Relaxed structures: FeSb2

The outermost plane of Sb on both faces of a (010) film of FeSb2 was replaced by P, As or Sn. The film has 12 atoms in its cell. They relaxed, at the in-plane lattice that an earlier step gave it.

A (010) film of FeSb2, about 13 Å thick, relaxed in PBEsol (VASP) (doubtful):
12
Lattice="3.1185 0 0 0 5.7745 0 0 0 24.5289" pbc="T T F"
Sb 1.559 4.083 6.456
Fe 0 5.732 7.573
Sb 1.559 1.787 8.369
Sb 0 4.635 9.735
Fe 1.559 2.872 10.66
Sb 0 1.102 11.597
Sb 1.559 3.989 12.932
Fe 0 5.759 13.869
Sb 1.559 1.748 14.793
Sb 0 4.674 16.16
Fe 1.559 2.845 16.955
Sb 0 1.195 18.073

A (010) film of FeSb2, about 13 Å thick, with P for the outermost Sb, spin-polarized, relaxed in PBEsol (VASP):
12
Lattice="3.1185 0 0 0 5.7745 0 0 0 24.6162" pbc="T T F"
P 1.559 4.221 7.105
Fe 0 5.598 7.583
Sb 1.559 1.805 8.376
Sb 0 4.628 9.848
Fe 1.559 2.851 10.694
Sb 0 1.107 11.645
Sb 1.559 3.995 12.971
Fe 0 5.738 13.922
Sb 1.559 1.74 14.768
Sb 0 4.692 16.24
Fe 1.559 2.711 17.033
P 0 1.334 17.511

A (010) film of FeSb2, about 13 Å thick, with As for the outermost Sb, spin-polarized, relaxed in PBEsol (VASP):
12
Lattice="3.1185 0 0 0 5.7745 0 0 0 24.6162" pbc="T T F"
As 1.559 4.162 6.889
Fe 0 5.669 7.588
Sb 1.559 1.785 8.405
Sb 0 4.627 9.821
Fe 1.559 2.86 10.7
Sb 0 1.107 11.643
Sb 1.559 3.994 12.973
Fe 0 5.747 13.916
Sb 1.559 1.74 14.795
Sb 0 4.672 16.211
Fe 1.559 2.782 17.028
As 0 1.275 17.728
